Relaxed structures: LiNaMoO4

In LiNaMoO4, every O atom was replaced by S or Se. Each began in the structure of LiNaMoO4, and the atoms and the lattice relaxed within its symmetry.

LiNaMoO4 (I-4), relaxed in r2SCAN+D3(BJ):
{"group": "I-4", "cell": {"a": 5.186, "c": 8.125}, "sites": [["Li", "2a", 0, 0, 0], ["Mo", "2d", 0, 0.5, 0.75], ["Na", "2b", 0, 0, 0.5], ["O", "8g", 0.1677, 0.2773, 0.8751]]}

LiNaMoS4 (I-4), relaxed in PBEsol:
{"group": "I-4", "cell": {"a": 6.217, "c": 10.196}, "sites": [["Li", "2a", 0, 0, 0], ["Mo", "2d", 0, 0.5, 0.75], ["Na", "2b", 0, 0, 0.5], ["S", "8g", 0.182, 0.2701, 0.8682]]}

LiNaMoSe4 (I-4), relaxed in PBEsol:
{"group": "I-4", "cell": {"a": 6.224, "c": 11.202}, "sites": [["Li", "2a", 0, 0, 0], ["Mo", "2d", 0, 0.5, 0.75], ["Na", "2b", 0, 0, 0.5], ["Se", "8g", 0.1948, 0.2549, 0.8609]]}

LiNaMoSe4 (I-4), relaxed in r2SCAN+D3(BJ) (doubtful: it relaxed to a cell whose proportions differ from the given one's by over 8%):
{"group": "I-4", "cell": {"a": 6.083, "c": 11.32}, "sites": [["Li", "2a", 0, 0, 0], ["Mo", "2d", 0, 0.5, 0.75], ["Na", "2b", 0, 0, 0.5], ["Se", "8g", 0.2036, 0.2511, 0.8592]]}
